Crystal record: Na3LiCl3Br (P4/mmm)

Na3LiCl3Br was derived from Li4Cl3Br (Pm-3m) by replacing 75% of the Li by Na in an ordered pattern.

How was it computed?
We optimised the atoms and lattice with plane-wave r2SCAN in our DFT code, keeping the symmetry. We then ran the hybrid HSE06 (VASP) on the result. For comparison we relaxed it with PBEsol (Quantum ESPRESSO).

Computing times, on virtual CPUs of a shared AMD EPYC server
Method | k-points | One run
r2SCAN (our DFT code) | 5×5×5 | 21 s on 1 CPU
PBEsol (Quantum ESPRESSO) | 5×5×5 | not given
HSE06 (VASP) | 3×3×3 | not given
HSE06+BSE (VASP) | 5×5×5 | not given
One run is the wall time to compute the 8-atom cell from scratch, at fixed geometry with those k-points, plus any analysis of its bands, orbitals and charges, which differs between methods. The time of a method with +BSE in its name includes its semilocal bands and screening, but not the run whose gap it borrows.

A machine-learned potential finds that this structure, once disturbed, distorts and gains at least 9 meV per atom. The formation energy's elemental references include the Br2 molecule.

Where are the atoms?
The crystal is tetragonal (P4/mmm). Its primitive cell in extended XYZ format, in Å:
8
Lattice="-5.6321 0 0 0 -5.6321 0 0 0 5.5453" pbc="T T T"
Na 0 0 0
Na 0 -2.816 2.773
Na -2.816 0 2.773
Li -2.816 -2.816 0
Cl -2.816 0 0
Cl 0 -2.816 0
Cl 0 0 2.773
Br -2.816 -2.816 2.773

Li has 2 Br at 2.77 and 4 Cl at 2.82 Å.

What does the calculation predict?
Property | Method and value
Band gap (eV) | r2SCAN gives 5.83, HSE06 gives 6.36, PBEsol gives 4.87
Formation energy (eV/atom) | r2SCAN gives −2.009, PBEsol gives −1.782
Volume per atom (Å³) | r2SCAN gives 21.99, PBEsol gives 21.83
Bulk modulus (GPa) | PBEsol gives 26
Harmonic-mean electron mass (m_e) | r2SCAN gives 0.396, PBEsol gives 0.379
Harmonic-mean hole mass (m_e) | r2SCAN gives 1.25, PBEsol gives 1.17

In r2SCAN the gap is direct; the valence edge is mainly Cl p and Br p; the conduction edge is mainly Na s, Li s and Cl s. Excitons were added by the Bethe-Salpeter equation (HSE06+BSE, in VASP), on PBEsol bands moved rigidly to the gap of HSE06. In tests, such excitons' binding energies lay up to 35% above those of published calculations. The ions are held still. In a polar crystal their screening weakens the real binding, at times severalfold if it is well under 1 eV. The equation's k-mesh and limited bands can put its refractive index 5% off, or 10% near the absorption edge. HSE06's gap is often 1 to 3 eV too narrow in a wide-gap crystal, and about 1 eV in a thin film, which puts the excitons too low by as much, and an index up to 15% too high. In HSE06+BSE, the lowest direct exciton's binding energy is 0.79 eV, the lowest bright exciton's energy is 5.57 eV and the mean refractive index at 589 nm is 1.81. The binding energy counts from the smallest direct gap, and that exciton is bright.

What is known of its stability?
At 0 K, r2SCAN finds it unstable, with imaginary vibration at the zone centre (down to 129i cm⁻¹).